Relaxed structures: Sr2CaO3

The amount of N in strained Sr2CaO3 was varied, by putting it in place of one O atom (next to 3 Ca and 3 Sr) in cells of 24 and 12 atoms. In each cell the atoms and the lattice normal to the strained plane relaxed.

Sr2CaO3 (P-3m1), under -2.4% of biaxial strain in the (0001) plane ({111} on the underlying cubic axes), relaxed in rSCAN (VASP):
{"group": "P-3m1", "cell": {"a": 3.508, "c": 8.826}, "sites": [["Ca", "1b", 0, 0, 0.5], ["O", "1a", 0, 0, 0], ["O", "2d", "1/3", "2/3", 0.3461], ["Sr", "2d", "1/3", "2/3", 0.827]]}

N substituting for O (next to 3 Ca and 3 Sr) in Sr2CaO3 (P-3m1), under -2.4% of biaxial strain in the (0001) plane ({111} on the underlying cubic axes), 8.33% N, spin-polarized, relaxed in PBE (VASP):
{"group": "P3m1", "cell": {"a": 7.017, "c": 9.009}, "sites": [["Ca", "1c", "2/3", "1/3", 0.5005], ["Ca", "3d", 0.1679, 0.3358, 0.4969], ["N", "1a", 0, 0, 0.6556], ["O", "1b", "1/3", "2/3", 0.3455], ["O", "1c", "2/3", "1/3", 0.0021], ["O", "3d", 0.1673, 0.3346, 0.0011], ["O", "3d", 0.3345, 0.1673, 0.344], ["O", "3d", 0.5001, 0.0001, 0.6539], ["Sr", "1a", 0, 0, 0.1729], ["Sr", "1b", "1/3", "2/3", 0.8258], ["Sr", "3d", 0.0001, 0.5001, 0.1728], ["Sr", "3d", 0.3358, 0.1679, 0.8305]]}

N substituting for O (next to 3 Ca and 3 Sr) in Sr2CaO3 (P-3m1), under -2.4% of biaxial strain in the (0001) plane ({111} on the underlying cubic axes), 16.7% N, spin-polarized, relaxed in PBE (VASP):
12
Lattice="1.7541 -3.0382 0 1.7541 3.0382 0 0 0 18.2065" pbc="T T T"
Sr 1.754 -1.013 1.492
O 1.754 1.013 3.038
Ca 0 0 4.421
N 1.754 -1.013 5.96
Sr 1.754 1.013 7.659
O 0 0 9.212
Sr 1.754 -1.013 10.755
O 1.754 1.013 12.303
Ca 0 0 13.681
O 1.754 -1.013 15.061
Sr 1.754 1.013 16.606
O 0 0 18.154

N substituting for O (next to 3 Ca and 3 Sr) in Sr2CaO3 (P-3m1), under -2.4% of biaxial strain in the (0001) plane ({111} on the underlying cubic axes), 16.7% N, spin-polarized, relaxed in rSCAN (VASP):
12
Lattice="1.7541 -3.0382 0 1.7541 3.0382 0 0 0 17.9937" pbc="T T T"
Sr 1.754 -1.013 1.47
O 1.754 1.013 2.998
Ca 0 0 4.36
N 1.754 -1.013 5.888
Sr 1.754 1.013 7.58
O 0 0 9.112
Sr 1.754 -1.013 10.636
O 1.754 1.013 12.164
Ca 0 0 13.522
O 1.754 -1.013 14.882
Sr 1.754 1.013 16.409
O 0 0 17.937
